Crystal record: Li2MnV3O8 (P31c)

The starting structure is Materials Project mp-775278.

Method
VASP relaxed the atoms and the lattice in PBE+U, with PBE PAW potentials (Li_sv, O, V_pv, Mn_pv), a 520 eV cutoff, Gaussian smearing of 0.05 eV, U = 3.25 eV on V d, U = 3.9 eV on Mn d and 5×5×2 k-points along the computed cell's own vectors. r2SCAN was run once at that geometry, with no U, from the same starting spins. The spins are collinear and spin–orbit coupling is left out, so no moment has an orbital part. An atom's moment is the part within a sphere round it, so the atoms' moments needn't add up to the cell's. In a test, such moments on V to Ni lay typically 0.2 to 0.4 μB from measured ordered moments. In a test, a search of spin orders like the one below ended with antiparallel spins for three in four known antiferromagnets, and with parallel ones for seven in eight ferromagnets.

Computing times, on virtual CPUs of a shared Intel Xeon server
Method | k-points | Work | Runs | Total CPU time
PBE+U (VASP) | 5×5×2 | 1 cell of 28 atoms, relaxed | 4 | 3.1 h
r2SCAN (VASP) | 5×5×2 | 1 cell of 28 atoms, fixed geometry | 1 | 92 min
A total includes any relaxation, mostly from another method's geometry, and further runs for band edges, spin states, other properties or references, whose cells and meshes can differ.

The PBE+U formation energy is against the pure elements, each relaxed by the same method but with no U on V or Mn. It includes the fitted corrections of Wang et al. (2021) that the Materials Project uses: −0.687 eV for each O, −1.700 eV for each V and −1.668 eV for each Mn. In a test on known compounds, such values lay typically 0.05 eV per atom from measured enthalpies, and over 0.18 in one case of ten. It doesn't show whether the crystal is stable against other compounds.

Structure
The crystal is trigonal, P31c (No. 159), with a = 5.925 Å, c = 9.903 Å. These and the sites are of the conventional cell, and the computed one has 28 atoms.

Element | Site | Position | Spin moment in PBE+U (μB) | Spin moment in r2SCAN (μB)
Li | 2b | 2/3, 1/3, 0.3952 | 0.00 | 0.00
Li | 2a | 0, 0, 0.4968 | 0.00 | 0.00
O | 6c | 0.3100, 0.1402, 0.1087 | −0.03 | −0.02
O | 6c | 0.0324, 0.5314, 0.3260 | −0.04 | −0.04
O | 2b | 1/3, 2/3, 0.1027 | 0.01 | 0.02
O | 2a | 0, 0, 0.3142 | 0.00 | 0.02
V | 6c | 0.1816, 0.3377, 0.2145 | 1.10 | 1.12
Mn | 2b | 1/3, 2/3, 0.4974 | 4.58 | 4.42

Results
Property | Method and value
Net spin moment of the 28-atom cell | PBE+U gives 16.00 μB, r2SCAN gives 16.00 μB
Formation energy | PBE+U gives −2.438 eV/atom
Volume | PBE+U gives 10.75 Å³ per atom

In PBE+U the state given has parallel spins, and a gap at the computed k-points. Its spins started with sizes of 3 μB on V and 5 μB on Mn. The crystal was first relaxed from a start with parallel spins, and two other patterns of signs were then tried at that geometry. The first state is the one given. The nearest other had antiparallel spins that don't cancel, with a net moment of 8.00 μB for this cell, and lay 11 meV per atom of Mn or V above it. An order that wasn't tried may lie lower. The relaxation kept the symmetry of the atoms and their starting spins. Any distortions of under 0.02 Å were then averaged out.